Relaxed structures: BN

In BN, one N atom in 18 (site 2 of 2) was replaced by C or S. All runs used one cell of 36 atoms, in which the atoms and the lattice relaxed.

C substituting for N (site 2 of 2) in BN (P-6m2), 1 in 18, spin-polarized, relaxed in r2SCAN+rVV10 (VASP):
{"group": "R3m", "cell": {"a": 7.54, "c": 19.328}, "sites": [["B", "9b", 0.1111, 0.5555, 0.8887], ["B", "9b", 0.1111, 0.5555, 0.5557], ["B", "9b", 0.1111, 0.2222, 0.5556], ["B", "9b", 0.2182, 0.4363, 0.3889], ["B", "9b", 0.2219, 0.111, 0.3889], ["B", "9b", 0.2221, 0.4443, 0.7222], ["C", "3a", 0, 0, 0.7222], ["N", "3a", 0, 0, 0.0555], ["N", "3a", 0, 0, 0.3889], ["N", "9b", 0.2222, 0.1111, 0.5555], ["N", "9b", 0.2222, 0.4444, 0.5558], ["N", "9b", 0.2222, 0.1111, 0.222], ["N", "18c", 0.0027, 0.334, 0.0556]]}

S substituting for N (site 2 of 2) in BN (P-6m2), 1 in 18, spin-polarized, relaxed in r2SCAN+rVV10 (VASP):
{"group": "R3m", "cell": {"a": 7.523, "c": 21.932}, "sites": [["B", "9b", 0.1006, 0.5503, 0.9409], ["B", "9b", 0.1104, 0.2209, 0.9339], ["B", "9b", 0.1111, 0.5555, 0.2643], ["B", "9b", 0.2221, 0.111, 0.1168], ["B", "9b", 0.2221, 0.4442, 0.1196], ["B", "9b", 0.2222, 0.1111, 0.7849], ["N", "3a", 0, 0, 0.5978], ["N", "3a", 0, 0, 0.9334], ["N", "9b", 0.1108, 0.5554, 0.1208], ["N", "9b", 0.1109, 0.5554, 0.7831], ["N", "9b", 0.1111, 0.5555, 0.4506], ["N", "18c", 0.0016, 0.3343, 0.5999], ["S", "3a", 0, 0, 0.3246]]}

S substituting for N (site 2 of 2) in BN (P-6m2), 1 in 18, spin-polarized, relaxed in rev-vdW-DF2 (VASP):
{"group": "R3m", "cell": {"a": 7.552, "c": 21.832}, "sites": [["B", "9b", 0.0993, 0.5496, 0.9414], ["B", "9b", 0.1104, 0.2208, 0.9347], ["B", "9b", 0.1111, 0.5555, 0.2645], ["B", "9b", 0.2221, 0.4442, 0.1192], ["B", "9b", 0.2221, 0.1111, 0.7844], ["B", "9b", 0.2221, 0.1111, 0.1165], ["N", "3a", 0, 0, 0.5977], ["N", "3a", 0, 0, 0.9344], ["N", "9b", 0.1108, 0.5554, 0.1202], ["N", "9b", 0.1109, 0.5555, 0.7829], ["N", "9b", 0.1111, 0.5555, 0.4501], ["N", "18c", 0.0017, 0.3342, 0.6004], ["S", "3a", 0, 0, 0.3244]]}
